Relaxed structures: Zr2Hf2S7Se

In Zr2Hf2S7Se at 4 GPa, every Hf atom was replaced by Ti, Pt or Pb. Each began in the structure of Zr2Hf2S7Se, and the atoms and the lattice relaxed at 4 GPa within its symmetry.

Zr2Hf2S7Se (Cm), at 4 GPa, relaxed in r2SCAN (VASP):
{"group": "Cm", "cell": {"a": 12.408, "b": 7.258, "c": 7.153, "beta": 124.8}, "sites": [["Hf", "2a", 0.1261, 0.5, 0.3747], ["Hf", "2a", 0.1276, 0.5, 0.8769], ["S", "2a", 0.3733, 0.5, 0.622], ["S", "2a", 0.3742, 0.5, 0.1199], ["S", "2a", 0.3782, 0, 0.1282], ["S", "4b", 0.1251, 0.2554, 0.6245], ["S", "4b", 0.1255, 0.255, 0.1243], ["Se", "2a", 0.3675, 0, 0.6352], ["Zr", "4b", 0.3759, 0.2516, 0.3727]]}

Zr2Hf2S7Se (Cm), at 4 GPa, relaxed in PBEsol (VASP):
{"group": "Cm", "cell": {"a": 12.209, "b": 7.132, "c": 7.04, "beta": 124.83}, "sites": [["Hf", "2a", 0.1262, 0.5, 0.375], ["Hf", "2a", 0.1276, 0.5, 0.8769], ["S", "2a", 0.3759, 0, 0.1209], ["S", "2a", 0.3761, 0.5, 0.6296], ["S", "2a", 0.3765, 0.5, 0.1176], ["S", "4b", 0.1232, 0.2496, 0.1219], ["S", "4b", 0.1275, 0.2501, 0.6267], ["Se", "2a", 0.3642, 0, 0.6377], ["Zr", "4b", 0.376, 0.2517, 0.3725]]}

Zr2Ti2S7Se (Cm), at 4 GPa, relaxed in r2SCAN (VASP):
{"group": "Cm", "cell": {"a": 12.019, "b": 7.25, "c": 6.878, "beta": 124.4}, "sites": [["S", "2a", 0.3707, 0.5, 0.6264], ["S", "2a", 0.3721, 0.5, 0.109], ["S", "2a", 0.3807, 0, 0.1232], ["S", "4b", 0.121, 0.2643, 0.122], ["S", "4b", 0.1298, 0.265, 0.6313], ["Se", "2a", 0.3695, 0, 0.6442], ["Ti", "2a", 0.1257, 0.5, 0.8748], ["Ti", "2a", 0.1277, 0.5, 0.3761], ["Zr", "4b", 0.376, 0.2524, 0.3698]]}

Zr2Ti2S7Se (Cm), at 4 GPa, relaxed in PBEsol (VASP):
{"group": "Cm", "cell": {"a": 11.794, "b": 7.12, "c": 6.738, "beta": 124.38}, "sites": [["S", "2a", 0.3732, 0.5, 0.1043], ["S", "2a", 0.3749, 0.5, 0.6372], ["S", "2a", 0.3797, 0, 0.1164], ["S", "4b", 0.118, 0.2595, 0.1143], ["S", "4b", 0.1327, 0.26, 0.6297], ["Se", "2a", 0.3639, 0, 0.6455], ["Ti", "2a", 0.1257, 0.5, 0.3798], ["Ti", "2a", 0.1287, 0.5, 0.8832], ["Zr", "4b", 0.3762, 0.2524, 0.3727]]}

Zr2Pt2S7Se (Cm), at 4 GPa, relaxed in r2SCAN (VASP):
{"group": "Cm", "cell": {"a": 11.587, "b": 7.346, "c": 7.198, "beta": 128.09}, "sites": [["Pt", "2a", 0.3571, 0, 0.0926], ["Pt", "2a", 0.3901, 0, 0.6276], ["S", "2a", 0.0855, 0, 0.8437], ["S", "2a", 0.1293, 0, 0.3964], ["S", "2a", 0.1592, 0.5, 0.9129], ["S", "4b", 0.3497, 0.2131, 0.3365], ["S", "4b", 0.3998, 0.2145, 0.8878], ["Se", "2a", 0.1313, 0.5, 0.3812], ["Zr", "4b", 0.1243, 0.2464, 0.6486]]}

Zr2Pt2S7Se (Cm), at 4 GPa, relaxed in PBEsol (VASP):
{"group": "Cm", "cell": {"a": 11.118, "b": 7.303, "c": 7.255, "beta": 130.39}, "sites": [["Pt", "2a", 0.3505, 0, 0.083], ["Pt", "2a", 0.3967, 0, 0.6314], ["S", "2a", 0.0592, 0, 0.8108], ["S", "2a", 0.118, 0, 0.3917], ["S", "2a", 0.1845, 0.5, 0.9327], ["S", "4b", 0.3324, 0.208, 0.3189], ["S", "4b", 0.4166, 0.2097, 0.9042], ["Se", "2a", 0.1452, 0.5, 0.4019], ["Zr", "4b", 0.124, 0.2468, 0.6512]]}

Zr2Pb2S7Se (Cm), at 4 GPa, relaxed in r2SCAN (VASP):
{"group": "Cm", "cell": {"a": 12.882, "b": 7.207, "c": 7.186, "beta": 123.13}, "sites": [["Pb", "2a", 0.0681, 0.5, 0.8697], ["Pb", "2a", 0.1792, 0.5, 0.4757], ["S", "2a", 0.3633, 0.5, 0.0809], ["S", "2a", 0.3914, 0, 0.1136], ["S", "2a", 0.4115, 0.5, 0.6301], ["S", "4b", 0.1091, 0.2452, 0.6376], ["S", "4b", 0.144, 0.2434, 0.1706], ["Se", "2a", 0.3261, 0, 0.5628], ["Zr", "4b", 0.3771, 0.2531, 0.3254]]}

Zr2Pb2S7Se (Cm), at 4 GPa, relaxed in PBEsol (VASP):
{"group": "Cm", "cell": {"a": 12.776, "b": 7.026, "c": 7.078, "beta": 123.05}, "sites": [["Pb", "2a", 0.318, 0, 0.5093], ["Pb", "2a", 0.4339, 0, 0.1222], ["S", "2a", 0.0822, 0, 0.368], ["S", "2a", 0.0971, 0.5, 0.889], ["S", "2a", 0.1473, 0, 0.9434], ["S", "4b", 0.351, 0.2709, 0.8178], ["S", "4b", 0.3961, 0.2696, 0.3596], ["Se", "2a", 0.1814, 0.5, 0.4493], ["Zr", "4b", 0.123, 0.247, 0.6821]]}
